Relaxed structures: MgCu2SnSe4

Shear strain was applied to MgCu2SnSe4 between [110] and [001]. The strain is the decrease of the right angle between them, in hundredths of a radian. Only the atoms relaxed in the strained cells.

MgCu2SnSe4 (I-4), relaxed in PBEsol+D3 (GPAW):
{"group": "I-4", "cell": {"a": 5.666, "c": 11.431}, "sites": [["Cu", "2a", 0, 0, 0], ["Cu", "2d", 0, 0.5, 0.75], ["Mg", "2b", 0, 0, 0.5], ["Se", "8g", 0.223, 0.2514, 0.8765], ["Sn", "2c", 0, 0.5, 0.25]]}

MgCu2SnSe4 (I-4), relaxed in MS0 (VASP):
{"group": "I-4", "cell": {"a": 5.747, "c": 11.574}, "sites": [["Cu", "2a", 0, 0, 0], ["Cu", "2d", 0, 0.5, 0.75], ["Mg", "2b", 0, 0, 0.5], ["Se", "8g", 0.2245, 0.2507, 0.8763], ["Sn", "2c", 0, 0.5, 0.25]]}

MgCu2SnSe4 (I-4), +1.5% shear strain between [110] and [001], relaxed in r2SCAN (our DFT code):
8
Lattice="0.0435 5.7995 -4.0692 0.0435 5.7995 4.0692 4.0256 -5.7689 0" pbc="T T T"
Se 0.16 7.234 -2.126
Sn 2.052 2.915 -2.036
Se 1.935 -1.426 -0.099
Mg 4.058 0.031 0.006
Cu 4.105 5.83 0.004
Se 2.168 4.381 0.091
Cu 2.046 2.915 2.026
Se 3.996 1.471 2.133

MgCu2SnSe4 (I-4), +1.5% shear strain between [110] and [001], relaxed in PBEsol (our DFT code):
8
Lattice="0.0433 5.7677 -4.0445 0.0433 5.7677 4.0445 4.0013 -5.7374 0" pbc="T T T"
Se 0.184 7.191 -2.131
Sn 2.041 2.9 -2.024
Se 1.905 -1.416 -0.123
Mg 4.032 0.031 0.006
Cu 4.079 5.798 0.004
Se 2.174 4.361 0.116
Cu 2.033 2.898 2.013
Se 3.948 1.46 2.139

MgCu2SnSe4 (I-4), +3% shear strain between [110] and [001], relaxed in r2SCAN (our DFT code):
8
Lattice="0.087 5.7995 -4.0692 0.087 5.7995 4.0692 3.9821 -5.7384 0" pbc="T T T"
Se 0.224 7.23 -2.123
Sn 2.071 2.931 -2.038
Se 1.932 -1.413 -0.102
Mg 4.048 0.062 0.011
Cu 4.138 5.86 0.006
Se 2.208 4.398 0.089
Cu 2.056 2.929 2.021
Se 4.018 1.506 2.136

MgCu2SnSe4 (I-4), +3% shear strain between [110] and [001], relaxed in PBEsol (our DFT code):
8
Lattice="0.0865 5.7677 -4.0445 0.0865 5.7677 4.0445 3.958 -5.7071 0" pbc="T T T"
Se 0.249 7.188 -2.128
Sn 2.059 2.916 -2.025
Se 1.901 -1.405 -0.127
Mg 4.02 0.062 0.011
Cu 4.113 5.828 0.008
Se 2.212 4.38 0.113
Cu 2.044 2.912 2.005
Se 3.971 1.493 2.143

MgCu2SnSe4 (I-4), +3% shear strain between [110] and [001], relaxed in optB88-vdW (CP2K):
8
Lattice="0.0885 5.8991 -4.1385 0.0885 5.8991 4.1385 4.05 -5.8371 0" pbc="T T T"
Se 0.251 7.347 -2.154
Sn 2.107 2.98 -2.073
Se 1.957 -1.421 -0.121
Mg 4.117 0.046 0.003
Cu 4.2 5.975 0.009
Se 2.246 4.485 0.113
Cu 2.103 2.983 2.06
Se 4.065 1.512 2.163

MgCu2SnSe4 (I-4), +4.5% shear strain between [110] and [001], relaxed in r2SCAN (our DFT code):
8
Lattice="0.1306 5.7995 -4.0692 0.1306 5.7995 4.0692 3.9386 -5.7079 0" pbc="T T T"
Se 0.289 7.227 -2.119
Sn 2.089 2.948 -2.04
Se 1.928 -1.401 -0.106
Mg 4.037 0.094 0.018
Cu 4.172 5.89 0.009
Se 2.246 4.417 0.087
Cu 2.067 2.942 2.012
Se 4.04 1.539 2.14

MgCu2SnSe4 (I-4), +4.5% shear strain between [110] and [001], relaxed in PBEsol (our DFT code):
8
Lattice="0.1298 5.7677 -4.0445 0.1298 5.7677 4.0445 3.9147 -5.6767 0" pbc="T T T"
Se 0.313 7.184 -2.124
Sn 2.078 2.933 -2.026
Se 1.897 -1.394 -0.132
Mg 4.007 0.094 0.017
Cu 4.148 5.857 0.012
Se 2.25 4.4 0.11
Cu 2.056 2.925 1.995
Se 3.994 1.527 2.147

MgCu2SnSe4 (I-4), +4.5% shear strain between [110] and [001], relaxed in PBEsol+D3 (GPAW):
8
Lattice="0.1286 5.7154 -4.0067 0.1286 5.7154 4.0067 3.8781 -5.6252 0" pbc="T T T"
Se 0.31 7.115 -2.092
Sn 2.059 2.906 -2.009
Se 1.89 -1.381 -0.129
Mg 3.964 0.093 0.021
Cu 4.105 5.804 0.012
Se 2.221 4.363 0.103
Cu 2.034 2.898 1.973
Se 3.965 1.513 2.121

MgCu2SnSe4 (I-4), +4.5% shear strain between [110] and [001], relaxed in MS0 (VASP):
8
Lattice="0.1304 5.7874 -4.0632 0.1304 5.7874 4.0632 3.9329 -5.6961 0" pbc="T T T"
Se 0.298 7.209 -2.125
Sn 2.084 2.941 -2.034
Se 1.92 -1.396 -0.116
Mg 4.034 0.094 0.016
Cu 4.171 5.876 0.005
Se 2.251 4.411 0.101
Cu 2.061 2.938 2.011
Se 4.019 1.533 2.142

MgCu2SnSe4 (I-4), +4.5% shear strain between [110] and [001], relaxed in optB88-vdW (CP2K):
8
Lattice="0.1328 5.8991 -4.1385 0.1328 5.8991 4.1385 4.0057 -5.8061 0" pbc="T T T"
Se 0.329 7.346 -2.161
Sn 2.141 3.003 -2.077
Se 1.96 -1.422 -0.137
Mg 4.058 0.133 0.009
Cu 4.234 5.961 0.034
Se 2.253 4.516 0.106
Cu 2.139 2.986 2.037
Se 4.109 1.539 2.191
